Relaxed structures: Ga3AlAs3Sb

In Ga3AlAs3Sb, one Al atom in 4 was replaced by Cd, Hg or Pb. All runs used one cell of 32 atoms, in which the atoms and the lattice relaxed.

Cd substituting for Al in Ga3AlAs3Sb (Amm2), 1 in 4, relaxed in r2SCAN (VASP):
{"group": "Cmm2", "cell": {"a": 8.129, "b": 16.474, "c": 11.713}, "sites": [["Al", "2a", 0, 0, 0.494], ["Al", "4e", 0, 0.2521, 0.9987], ["As", "4c", 0.25, 0.25, 0.8775], ["As", "4d", 0.2407, 0, 0.3667], ["As", "4e", 0, 0.122, 0.6248], ["As", "4e", 0, 0.1272, 0.1202], ["As", "4e", 0, 0.3692, 0.6304], ["As", "4e", 0, 0.3748, 0.1258], ["Cd", "2b", 0, 0.5, 0.4998], ["Ga", "2a", 0, 0, 0.0108], ["Ga", "2b", 0, 0.5, 0.0136], ["Ga", "4e", 0, 0.2476, 0.5154], ["Ga", "8f", 0.2461, 0.1196, 0.2449], ["Ga", "8f", 0.2497, 0.3679, 0.7475], ["Sb", "4c", 0.25, 0.25, 0.374], ["Sb", "4d", 0.2485, 0.5, 0.8726]]}

Cd substituting for Al in Ga3AlAs3Sb (Amm2), 1 in 4, relaxed in PBEsol (VASP):
{"group": "Cmm2", "cell": {"a": 8.105, "b": 16.446, "c": 11.7}, "sites": [["Al", "2a", 0, 0, 0.4941], ["Al", "4e", 0, 0.2522, 0.9989], ["As", "4c", 0.25, 0.25, 0.877], ["As", "4d", 0.2422, 0, 0.3671], ["As", "4e", 0, 0.122, 0.625], ["As", "4e", 0, 0.1271, 0.1204], ["As", "4e", 0, 0.37, 0.6296], ["As", "4e", 0, 0.3749, 0.1262], ["Cd", "2b", 0, 0.5, 0.4999], ["Ga", "2a", 0, 0, 0.0108], ["Ga", "2b", 0, 0.5, 0.0137], ["Ga", "4e", 0, 0.2477, 0.5155], ["Ga", "8f", 0.246, 0.1197, 0.2451], ["Ga", "8f", 0.2496, 0.3679, 0.7474], ["Sb", "4c", 0.25, 0.25, 0.3739], ["Sb", "4d", 0.2484, 0.5, 0.8723]]}

Hg substituting for Al in Ga3AlAs3Sb (Amm2), 1 in 4, relaxed in r2SCAN (VASP):
{"group": "Cmm2", "cell": {"a": 8.13, "b": 16.472, "c": 11.716}, "sites": [["Al", "2a", 0, 0, 0.4959], ["Al", "4e", 0, 0.252, 0.9986], ["As", "4c", 0.25, 0.25, 0.8774], ["As", "4d", 0.2394, 0, 0.366], ["As", "4e", 0, 0.1223, 0.625], ["As", "4e", 0, 0.1271, 0.1201], ["As", "4e", 0, 0.3691, 0.6306], ["As", "4e", 0, 0.3748, 0.1256], ["Ga", "2a", 0, 0, 0.0107], ["Ga", "2b", 0, 0.5, 0.0134], ["Ga", "4e", 0, 0.2478, 0.5147], ["Ga", "8f", 0.2464, 0.1201, 0.2448], ["Ga", "8f", 0.2499, 0.3681, 0.7475], ["Hg", "2b", 0, 0.5, 0.5001], ["Sb", "4c", 0.25, 0.25, 0.3745], ["Sb", "4d", 0.2485, 0.5, 0.8728]]}

Hg substituting for Al in Ga3AlAs3Sb (Amm2), 1 in 4, relaxed in PBEsol (VASP):
{"group": "Cmm2", "cell": {"a": 8.107, "b": 16.444, "c": 11.703}, "sites": [["Al", "2a", 0, 0, 0.4959], ["Al", "4e", 0, 0.2522, 0.9988], ["As", "4c", 0.25, 0.25, 0.8769], ["As", "4d", 0.241, 0, 0.3666], ["As", "4e", 0, 0.1224, 0.6253], ["As", "4e", 0, 0.127, 0.1203], ["As", "4e", 0, 0.3698, 0.6298], ["As", "4e", 0, 0.3749, 0.126], ["Ga", "2a", 0, 0, 0.0106], ["Ga", "2b", 0, 0.5, 0.0136], ["Ga", "4e", 0, 0.2478, 0.5147], ["Ga", "8f", 0.2462, 0.12, 0.2449], ["Ga", "8f", 0.2498, 0.3681, 0.7474], ["Hg", "2b", 0, 0.5, 0.5003], ["Sb", "4c", 0.25, 0.25, 0.3742], ["Sb", "4d", 0.2483, 0.5, 0.8725]]}

Pb substituting for Al in Ga3AlAs3Sb (Amm2), 1 in 4, relaxed in r2SCAN (VASP):
{"group": "Cmm2", "cell": {"a": 8.271, "b": 16.51, "c": 11.689}, "sites": [["Al", "2a", 0, 0, 0.5007], ["Al", "4e", 0, 0.253, 0.9988], ["As", "4c", 0.25, 0.25, 0.8791], ["As", "4d", 0.2218, 0, 0.3606], ["As", "4e", 0, 0.1231, 0.6264], ["As", "4e", 0, 0.1278, 0.1188], ["As", "4e", 0, 0.3638, 0.6374], ["As", "4e", 0, 0.3755, 0.1264], ["Ga", "2a", 0, 0, 0.0082], ["Ga", "2b", 0, 0.5, 0.0111], ["Ga", "4e", 0, 0.2466, 0.5106], ["Ga", "8f", 0.245, 0.1228, 0.2414], ["Ga", "8f", 0.2467, 0.1314, 0.7501], ["Pb", "2b", 0, 0.5, 0.4941], ["Sb", "4c", 0.25, 0.25, 0.3762], ["Sb", "4d", 0.2486, 0.5, 0.8757]]}

Pb substituting for Al in Ga3AlAs3Sb (Amm2), 1 in 4, relaxed in PBEsol (VASP):
{"group": "Cmm2", "cell": {"a": 8.272, "b": 16.46, "c": 11.658}, "sites": [["Al", "2a", 0, 0, 0.5035], ["Al", "4e", 0, 0.2532, 0.9982], ["As", "4c", 0.25, 0.25, 0.878], ["As", "4d", 0.2187, 0, 0.3606], ["As", "4e", 0, 0.1239, 0.6273], ["As", "4e", 0, 0.1278, 0.1188], ["As", "4e", 0, 0.3658, 0.6366], ["As", "4e", 0, 0.3755, 0.1274], ["Ga", "2a", 0, 0, 0.0084], ["Ga", "2b", 0, 0.5, 0.0117], ["Ga", "4e", 0, 0.2475, 0.5108], ["Ga", "8f", 0.2444, 0.1232, 0.2414], ["Ga", "8f", 0.2468, 0.1308, 0.7497], ["Pb", "2b", 0, 0.5, 0.4902], ["Sb", "4c", 0.25, 0.25, 0.3768], ["Sb", "4d", 0.2485, 0.5, 0.8764]]}
